Relaxed structures: CrAu4

Films of CrAu4 with (110) faces were cut to different thicknesses. Each has the bulk's composition, and bare surfaces. Indices refer to the conventional cell of the ordered crystal (I4/m). On the cubic axes of the simpler crystal in which Cr and Au aren't told apart, (110) is of the type {210}. The in-plane lattice was held at the bulk's, and all atoms relaxed.

The (110) surface of CrAu4 (I4/m), 9.3 Å film, spin-polarized, relaxed in PBE (GPAW):
10
Lattice="5.0668 0 0 -1.6608 3.7512 0 0 0 21.3264" pbc="T T F"
Au 0.691 0.306 6.634
Au 1.627 2.963 7.363
Cr 4.171 1.847 8.311
Au 1.702 0.754 9.27
Au 2.588 3.389 10.183
Au -0.012 2.238 11.144
Au 2.534 1.122 12.056
Cr 0.066 0.029 13.015
Au 0.949 2.663 13.964
Au 3.546 1.57 14.692

The (110) surface of CrAu4 (I4/m), 13.9 Å film, spin-polarized, relaxed in PBE (GPAW):
15
Lattice="5.0668 0 0 -1.6608 3.7512 0 0 0 25.9594" pbc="T T F"
Au 0.736 0.326 6.654
Au 1.668 2.982 7.37
Cr 4.213 1.865 8.329
Au 1.737 0.769 9.284
Au 2.601 3.395 10.189
Au -0.012 2.238 11.139
Au 2.545 1.127 12.083
Cr 0 0 12.98
Au 0.861 2.625 13.877
Au 3.418 1.513 14.82
Au 0.805 0.357 15.771
Au 1.669 2.982 16.675
Cr -0.807 1.886 17.631
Au 1.738 0.769 18.59
Au 2.67 3.425 19.305
